Computed properties of ScAuGaAl4 (P4/mmm)

This crystal was modelled from ScRhGaAl4 (P4/mmm) by replacing Rh by Au.

The geometry is from r2SCAN (our DFT code, 500 eV cutoff) under symmetry constraints. Values from the hybrid HSE06 (our DFT code) and PBEsol (our DFT code) follow a separate relaxation.

Computing times, on virtual CPUs of a shared AMD EPYC server
Method | k-points | One run
r2SCAN (our DFT code) | 10×10×6 | 51 s on 1 CPU
PBEsol (our DFT code) | 10×10×6 | 25 s on 1 CPU
revTPSS (VASP) | 10×10×6 | not given
OFR2 (VASP) | 10×10×6 | not given
HSE06 (our DFT code) | 8×8×5 | 38 s on 4 CPUs
HSEsol+SOC (our DFT code) | 8×8×5 | 1.9 min on 12 CPUs
One run is the wall time to compute the 7-atom cell from scratch, at fixed geometry with those k-points, plus any analysis of its bands, orbitals and charges, which differs between methods.

The resistivity is only the part that phonons cause in a perfect, ordered crystal, by the Boltzmann equation with harmonic phonons and no thermal expansion. In tests, half of 74 compounds measured 1.1 to 2 times r2SCAN's value, or 1.2 to 2.1 times PBEsol's, in part from their defects. A quarter measured more, carbides often several times as much, and a few about a third less than was computed. Spin-orbit coupling is left out, and can matter with Au: in tests with Ta, W, Re, Ir and Pt, leaving it out put the resistivity 4 to 36% low. The mean over directions is the inverse of the mean conductivity, and is near a polycrystal's value. HSE06 tends to make a metal's bands too wide and its moments too large, so a GGA is often nearer to measurement.

data_ScAuGaAl4
_symmetry_space_group_name_H-M 'P4/mmm'
_symmetry_Int_Tables_number 123
_cell_length_a 4.238
_cell_length_b 4.238
_cell_length_c 6.893
_cell_angle_alpha 90
_cell_angle_beta 90
_cell_angle_gamma 90
loop_
_atom_site_label
_atom_site_fract_x
_atom_site_fract_y
_atom_site_fract_z
Al1 0 0.5 0.2835
Sc1 0 0 0
Ga1 0.5 0.5 0
Au1 0 0 0.5

Method | Formation energy (eV/atom) | Volume per atom (Å³) | Resistivity from phonons at 300 K (mean over directions), in μΩ cm | Bulk modulus (GPa)
r2SCAN | −0.345 | 17.69 | 24.0 | n/a
HSE06 | −0.346 | 17.80 | n/a | 91
PBEsol | −0.345 | 17.56 | 27.5 | 91

It has no band gap in r2SCAN. It has none in HSE06 or HSEsol+SOC either.

At 0 K, r2SCAN finds no imaginary vibration in a supercell of 126 atoms.